Relaxed structures: Pt3Ni

A uniaxial stress strained Pt3Ni along [001]. Positive strain is tensile. The atoms and the rest of the lattice relaxed, so that the only stress is the imposed one.

Pt3Ni (P4/mmm), spin-polarized, relaxed in PBEsol (GPAW):
{"group": "P4/mmm", "cell": {"a": 2.728, "c": 7.502}, "sites": [["Ni", "1a", 0, 0, 0], ["Pt", "1b", 0, 0, 0.5], ["Pt", "2h", 0.5, 0.5, 0.2296]]}

Pt3Ni (P4/mmm), spin-polarized, relaxed in r2SCAN (VASP):
{"group": "P4/mmm", "cell": {"a": 2.745, "c": 7.569}, "sites": [["Ni", "1a", 0, 0, 0], ["Pt", "1b", 0, 0, 0.5], ["Pt", "2h", 0.5, 0.5, 0.2284]]}

Pt3Ni (P4/mmm), spin-polarized, relaxed in MS-B86bl (VASP):
{"group": "P4/mmm", "cell": {"a": 2.723, "c": 7.52}, "sites": [["Ni", "1a", 0, 0, 0], ["Pt", "1b", 0, 0, 0.5], ["Pt", "2h", 0.5, 0.5, 0.2303]]}

Pt3Ni (P4/mmm), -0.8% uniaxial strain along [001], spin-polarized, relaxed in PBEsol (GPAW):
{"group": "P4/mmm", "cell": {"a": 2.736, "c": 7.442}, "sites": [["Ni", "1a", 0, 0, 0], ["Pt", "1b", 0, 0, 0.5], ["Pt", "2h", 0.5, 0.5, 0.2294]]}

Pt3Ni (P4/mmm), -0.8% uniaxial strain along [001], spin-polarized, relaxed in r2SCAN (VASP):
{"group": "P4/mmm", "cell": {"a": 2.753, "c": 7.509}, "sites": [["Ni", "1a", 0, 0, 0], ["Pt", "1b", 0, 0, 0.5], ["Pt", "2h", 0.5, 0.5, 0.2282]]}

Pt3Ni (P4/mmm), -0.8% uniaxial strain along [001], spin-polarized, relaxed in MS-B86bl (VASP):
{"group": "P4/mmm", "cell": {"a": 2.731, "c": 7.459}, "sites": [["Ni", "1a", 0, 0, 0], ["Pt", "1b", 0, 0, 0.5], ["Pt", "2h", 0.5, 0.5, 0.23]]}

Pt3Ni (P4/mmm), +0.8% uniaxial strain along [001], spin-polarized, relaxed in PBEsol (GPAW):
{"group": "P4/mmm", "cell": {"a": 2.72, "c": 7.562}, "sites": [["Ni", "1a", 0, 0, 0], ["Pt", "1b", 0, 0, 0.5], ["Pt", "2h", 0.5, 0.5, 0.2299]]}

Pt3Ni (P4/mmm), +0.8% uniaxial strain along [001], spin-polarized, relaxed in r2SCAN (VASP):
{"group": "P4/mmm", "cell": {"a": 2.738, "c": 7.63}, "sites": [["Ni", "1a", 0, 0, 0], ["Pt", "1b", 0, 0, 0.5], ["Pt", "2h", 0.5, 0.5, 0.2287]]}

Pt3Ni (P4/mmm), +0.8% uniaxial strain along [001], spin-polarized, relaxed in MS-B86bl (VASP):
{"group": "P4/mmm", "cell": {"a": 2.716, "c": 7.579}, "sites": [["Ni", "1a", 0, 0, 0], ["Pt", "1b", 0, 0, 0.5], ["Pt", "2h", 0.5, 0.5, 0.2306]]}

Pt3Ni (P4/mmm), +1.6% uniaxial strain along [001], spin-polarized, relaxed in PBEsol (GPAW):
{"group": "P4/mmm", "cell": {"a": 2.713, "c": 7.622}, "sites": [["Ni", "1a", 0, 0, 0], ["Pt", "1b", 0, 0, 0.5], ["Pt", "2h", 0.5, 0.5, 0.2301]]}

Pt3Ni (P4/mmm), +1.6% uniaxial strain along [001], spin-polarized, relaxed in r2SCAN (VASP):
{"group": "P4/mmm", "cell": {"a": 2.73, "c": 7.691}, "sites": [["Ni", "1a", 0, 0, 0], ["Pt", "1b", 0, 0, 0.5], ["Pt", "2h", 0.5, 0.5, 0.2289]]}

Pt3Ni (P4/mmm), +1.6% uniaxial strain along [001], spin-polarized, relaxed in MS-B86bl (VASP):
{"group": "P4/mmm", "cell": {"a": 2.709, "c": 7.639}, "sites": [["Ni", "1a", 0, 0, 0], ["Pt", "1b", 0, 0, 0.5], ["Pt", "2h", 0.5, 0.5, 0.2309]]}

Pt3Ni (P4/mmm), +1.6% uniaxial strain along [001], other dimensions held, spin-polarized, relaxed in PBEsol (GPAW):
{"group": "P4/mmm", "cell": {"a": 2.728, "c": 7.622}, "sites": [["Ni", "1a", 0, 0, 0], ["Pt", "1b", 0, 0, 0.5], ["Pt", "2h", 0.5, 0.5, 0.2301]]}

Pt3Ni (P4/mmm), +1.6% uniaxial strain along [001], other dimensions held, spin-polarized, relaxed in r2SCAN (VASP):
{"group": "P4/mmm", "cell": {"a": 2.745, "c": 7.691}, "sites": [["Ni", "1a", 0, 0, 0], ["Pt", "1b", 0, 0, 0.5], ["Pt", "2h", 0.5, 0.5, 0.2288]]}

Pt3Ni (P4/mmm), +1.6% uniaxial strain along [001], other dimensions held, spin-polarized, relaxed in MS-B86bl (VASP):
{"group": "P4/mmm", "cell": {"a": 2.723, "c": 7.639}, "sites": [["Ni", "1a", 0, 0, 0], ["Pt", "1b", 0, 0, 0.5], ["Pt", "2h", 0.5, 0.5, 0.2308]]}
